Relaxed structures: Y2Se3

Films of Y2Se3 with (10-11) faces were cut to different thicknesses. Each has the bulk's composition, and bare surfaces. The in-plane lattice was held at the bulk's, and all atoms relaxed.

The (10-11) surface of Y2Se3 (R-3c), 5.9 Å film, relaxed in HSE06 (VASP):
10
Lattice="7.1692 0 0 -3.5846 6.7705 0 0 0 18.2173" pbc="T T F"
Se 1.393 0.918 7.226
Se 0.698 4.967 7.273
Y 3.328 5.55 7.494
Se 4.488 3.085 8.235
Y 0.163 2.76 9.048
Y 3.421 0.219 9.169
Se 2.681 6.664 9.982
Y 3.841 4.2 10.723
Se -0.698 4.782 10.944
Se 2.191 2.061 10.991

The (10-11) surface of Y2Se3 (R-3c), 5.9 Å film, relaxed in PBEsol (VASP):
10
Lattice="7.109 0 0 -3.5545 6.7172 0 0 0 18.2173" pbc="T T F"
Se 1.393 0.928 7.226
Se 0.688 4.925 7.288
Y 3.313 5.505 7.507
Se 4.437 3.04 8.242
Y 0.159 2.731 9.052
Y 3.395 0.225 9.166
Se 2.671 6.633 9.976
Y 3.796 4.168 10.711
Se -0.688 4.748 10.93
Se 2.162 2.027 10.992

The (10-11) surface of Y2Se3 (R-3c), 5.9 Å film, relaxed in r2SCAN (VASP):
10
Lattice="7.1749 0 0 -3.5874 6.7953 0 0 0 18.2173" pbc="T T F"
Se 1.393 0.922 7.222
Se 0.702 4.982 7.273
Y 3.337 5.566 7.488
Se 4.49 3.093 8.23
Y 0.158 2.766 9.048
Y 3.43 0.224 9.169
Se 2.685 6.692 9.988
Y 3.837 4.219 10.729
Se -0.702 4.803 10.944
Se 2.195 2.067 10.995

The (10-11) surface of Y2Se3 (R-3c), 11.7 Å film, relaxed in HSE06 (VASP):
20
Lattice="7.1692 0 0 -3.5846 6.7705 0 0 0 24.0795" pbc="T T F"
Se 1.169 4.226 6.475
Se 1.949 0.335 7.445
Y 3.464 5.19 7.404
Y 0.253 2.391 8.195
Se 4.716 3.197 8.764
Se 2.533 6.602 9.541
Y 3.477 0.781 9.811
Se 1.478 2.716 10.613
Y 3.642 4.509 11.199
Se -1.079 5.757 11.77
Se 4.664 2.097 12.309
Y -0.057 3.344 12.881
Se 2.107 5.138 13.466
Y 3.692 0.302 14.268
Se 1.052 1.251 14.538
Se -1.131 4.656 15.316
Y 3.332 5.463 15.885
Se 5.221 0.748 16.635
Y 0.12 2.664 16.676
Se 2.415 3.627 17.605

The (10-11) surface of Y2Se3 (R-3c), 11.7 Å film, relaxed in PBEsol (VASP):
20
Lattice="7.109 0 0 -3.5545 6.7172 0 0 0 24.0795" pbc="T T F"
Se 1.033 4.383 6.662
Se 1.895 0.417 7.426
Y 3.409 5.223 7.484
Y 0.215 2.423 8.28
Se 4.622 3.175 8.769
Se 2.556 6.61 9.654
Y 3.44 0.739 9.785
Se 1.476 2.648 10.665
Y 3.619 4.447 11.212
Se -1.082 5.737 11.785
Se 4.636 2.055 12.294
Y -0.065 3.345 12.868
Se 2.079 5.143 13.414
Y 3.669 0.336 14.294
Se 0.999 1.182 14.425
Se -1.068 4.617 15.311
Y 3.339 5.369 15.799
Y 0.146 2.569 16.596
Se 5.214 0.658 16.653
Se 2.522 3.409 17.418

The (10-11) surface of Y2Se3 (R-3c), 11.7 Å film, relaxed in r2SCAN (VASP):
20
Lattice="7.1749 0 0 -3.5874 6.7953 0 0 0 24.0795" pbc="T T F"
Se 1.171 4.232 6.475
Se 1.965 0.329 7.443
Y 3.478 5.205 7.388
Y 0.248 2.386 8.189
Se 4.722 3.206 8.752
Se 2.531 6.608 9.536
Y 3.485 0.784 9.812
Se 1.467 2.718 10.614
Y 3.642 4.517 11.194
Se -1.087 5.778 11.762
Se 4.675 2.104 12.317
Y -0.054 3.365 12.886
Se 2.121 5.165 13.465
Y 3.69 0.303 14.268
Se 1.057 1.274 14.544
Se -1.135 4.676 15.327
Y 3.339 5.497 15.891
Se 5.21 0.758 16.637
Y 0.109 2.677 16.692
Se 2.417 3.651 17.605
